TiRh5Ni2 (I4/mmm)

TiRh5Ni2 was modelled from MnRh5Ni2 (I4/mmm) by replacing Mn by Ti.

r2SCAN: meta-GGA DFT (VASP), gave the structure
PET-OMat-S: machine-learned potential, relaxed for itself

Computing times, on virtual CPUs of a shared AMD EPYC server
Method | k-points | One run
r2SCAN (VASP) | 11×11×11 | 2.1 min on 16 CPUs
PET-OMat-S | n/a | under 1 s on 1 CPU
One run is the wall time to compute the 8-atom cell from scratch, at fixed geometry with those k-points, plus any analysis of its bands, orbitals and charges, which differs between methods.

The properties listed below are for a state with no moment on Ni. The density of states is a broadened average over interpolated bands, and can be 20% or more from the value at the Fermi level itself.

The crystal is tetragonal (I4/mmm). Its primitive cell in POSCAR format:
TiRh5Ni2
1.0
0 -3.7838 0
-3.7838 0 0
1.8919 -1.8919 -7.3399
Ti Ni Rh
1 2 5
Direct
0 0 0
0.252 0.748 0.496
0.748 0.252 0.504
0.5 0.5 0
0.6305 0.8695 0.739
0.3695 0.1305 0.261
0.1305 0.3695 0.739
0.8695 0.6305 0.261

Property | Method and value
Formation energy (eV/atom) | r2SCAN gives −0.292, PET-OMat-S gives −0.281
Volume per atom (Å³) | r2SCAN gives 13.14, PET-OMat-S gives 13.41
Bulk modulus (GPa) | PET-OMat-S gives 214
Density of states at E_F (states/eV per atom) | r2SCAN gives 1.24

It has no band gap in r2SCAN, and the states at the Fermi level are mainly Rh d and Ni d.

At 0 K, PET-OMat-S finds no imaginary vibration in a supercell of 32 atoms.